Computed properties of Ba2PbTiO6 (Pmm2)

Ba2PbTiO6 was modelled from Ba2ZrTiO6 (Pmm2; itself made from BaTiO3 by substitution) by replacing Zr by Pb.

The geometry is from r2SCAN (VASP, 520 eV cutoff) under symmetry constraints. Single-point runs followed with the hybrid HSE03 (VASP). Values from PBEsol (VASP) and the machine-learned potential MACE-MPA-0 follow a separate relaxation.

Computing times, on virtual CPUs of a shared Intel Xeon server
Method | k-points | One run
r2SCAN (VASP) | 7×3×7 | not given
r2SCAN (GPAW) | 7×3×7 | 6.8 min on 8 CPUs
PBEsol (VASP) | 7×3×7 | not given
mBJ (VASP) | 7×3×7 | not given
HSE03 (VASP) | 4×2×4 | not given
MACE-MPA-0 | n/a | under 1 s on 1 CPU
One run is the wall time to compute the 10-atom cell from scratch, at fixed geometry with those k-points, plus any analysis of its bands, orbitals and charges, which differs between methods.

A machine-learned potential finds that this structure, once disturbed, distorts and gains at least 19 meV per atom. Spin-orbit coupling is left out of the properties listed below, though the crystal holds Pb.

Orthorhombic, Pmm2 (No. 25), with a = 4.154 Å, b = 8.221 Å, c = 4.241 Å
O 2g (0, 0.233, 0.055), 1c (1/2, 0, 0.069), 1a (0, 0, 0.539), 1d (1/2, 1/2, 0.071), 1b (0, 1/2, 0.572)
Ti 1a (0, 0, 0.111)
Pb 1b (0, 1/2, 0.074)
Ba 2h (1/2, 0.239, 0.586)

Ti has 6 O at 1.82 to 2.42 Å; Pb has 6 O at 2.08 to 2.20 Å.

Property | Method and value
Band gap (eV) | r2SCAN gives 0.62, HSE03 gives 1.11, PBEsol gives 0.40
Formation energy (eV/atom) | r2SCAN gives −2.677, PBEsol gives −2.506, MACE-MPA-0 gives −2.506
Volume per atom (Å³) | r2SCAN gives 14.48, PBEsol gives 14.27, MACE-MPA-0 gives 15.09
Harmonic-mean electron mass (m_e) | r2SCAN gives 0.288, PBEsol gives 0.304

In r2SCAN the gap is indirect; the valence edge is mainly O p; the conduction edge is mainly Pb s and O p. Local-orbital AM05 in the program SIESTA disagrees on the band gap, giving 0.11 eV.

At 0 K, MACE-MPA-0 finds it unstable, with imaginary vibration at the zone centre (down to 232i cm⁻¹).